Trigonal Ta3VS8 from first principles

Ta3VS8 was derived from Nb3VSe8 (P3m1; itself made from NbSe2 by substitution) by replacing Nb by Ta, then replacing Se by S.

Method
Structure relaxed by PBE+D3(BJ) in our DFT code. Also run on that structure: the hybrid HSE06 (our DFT code).

Computing times, on virtual CPUs of a shared Intel Xeon (Granite Rapids) server
Method | k-points | One run
PBE+D3(BJ) (our DFT code) | 10×10×1 | 1.8 min on 1 CPU
HSE06 (our DFT code) | 6×6×1 | 3.9 min on 4 CPUs
One run is the wall time to compute the 12-atom cell from scratch, at fixed geometry with those k-points, plus any analysis of its bands, orbitals and charges, which differs between methods.

The density of states is a broadened average over interpolated bands, and can be 20% or more from the value at the Fermi level itself. The formation energy's elemental references include the S8 molecule. Bulk Ta3VS8 was computed with parallel spins. At its relaxed geometry under PBE+D3(BJ), the lower of two antiparallel starts ends within 15 meV per magnetic atom, so the true order is left open.

Structure
The crystal is trigonal (P3m1). Its primitive cell in extended XYZ format, in Å:
12
Lattice="0 2.8319 1.635 0 -2.8319 1.635 23.2143 0 0" pbc="T T T"
V 5.75 0 0
S 21.728 0.944 1.635
S 15.878 -0.944 1.635
S 7.204 -0.944 1.635
S 1.666 0.944 1.635
S 19.029 -0.944 1.635
S 4.321 -0.944 1.635
S 9.942 0 0
S 13.096 0 0
Ta 0.089 0 0
Ta 11.519 0.944 1.635
Ta 17.458 0 0

Properties
Formation energy (eV/atom): PBE+D3(BJ) gives −1.129
Spin moment per atom (μB): PBE+D3(BJ) gives 0.07, HSE06 gives 0.13
Volume per atom (Å³): PBE+D3(BJ) gives 17.91
Density of states within 0.4 eV of E_F (states/eV per atom): PBE+D3(BJ) gives 0.60

It has no band gap in PBE+D3(BJ), and the states at the Fermi level are mainly Ta d and S p. Local-orbital PBE in the program CP2K has no result, as it didn't converge within the allowed steps.